Crystal record: Cd2Hg4S5Te (P3)

Cd2Hg4S5Te was built from Mg2Zn4S5Te (P3; itself made from ZnS by substitution) by replacing Mg by Cd, then replacing Zn by Hg.

How was it computed?
VASP relaxed the cell in HSE06, with PBE PAW potentials (S, Cd, Te_GW, Hg), a 450 eV cutoff, Gaussian smearing of 0.02 eV, 25% exact exchange screened at 0.2 1/Å, and energies, forces and stresses corrected to twice the k-points along each axis by r2SCAN's change. A copy was also relaxed with r2SCAN (VASP).

Computing times, on virtual CPUs of a shared Intel Xeon server
Method | k-points | One run
HSE06 (VASP) | 2×2×2 | 4.7 min on 6 CPUs
r2SCAN (VASP) | 5×5×4 | 3.5 min on 8 CPUs
LMBJ (VASP) | 5×5×4 | 6.1 min on 2 CPUs
One run is the wall time to compute the 12-atom cell from scratch, at fixed geometry with those k-points, plus any analysis of its bands, orbitals and charges, which differs between methods. Semilocal runs correct the energies, forces and stresses of HSE06 (VASP) for a coarse k-mesh, and a single run's time leaves them out.

Spin-orbit coupling is left out of the properties listed below, though the crystal holds Hg and Te. The formation energy's elemental references include the S8 molecule. The HSE06 k-mesh is coarse, which can put its gap about 0.1 eV off.

Where are the atoms?
The crystal is trigonal (P3). Its primitive cell in POSCAR format:
Cd2Hg4S5Te
1.0
-3.6892 -6.3899 0
7.3784 0 0
0 0 6.9528
Cd S Hg Te
2 5 4 1
Direct
0 0 0.0034
0.3333 0.6667 0.9622
0 0 0.3736
0.3322 0.0065 0.8781
0.6667 0.3333 0.3762
0.9935 0.3257 0.8781
0.6743 0.6678 0.8781
0.3327 0.0216 0.5084
0.6667 0.3333 0.005
0.9784 0.3111 0.5084
0.6889 0.6673 0.5084
0.3333 0.6667 0.37

What does the calculation predict?
Band gap (eV): HSE06 gives 0.82, r2SCAN gives 0.26
Formation energy (eV/atom): HSE06 gives −0.376, r2SCAN gives −0.368
Volume per atom (Å³): HSE06 gives 27.32, r2SCAN gives 27.35

In HSE06 the valence edge is mainly S p and Te p; the conduction edge is mainly Hg s and S s. Local-orbital LDA in the program SIESTA disagrees on the band gap, giving 0.00 eV. PBEsol in the program VASP disagrees on the band gap, giving 0.00 eV.

What is known of its stability?
At 0 K, the machine-learned potential PET-OMat-S finds no imaginary vibration at the zone centre.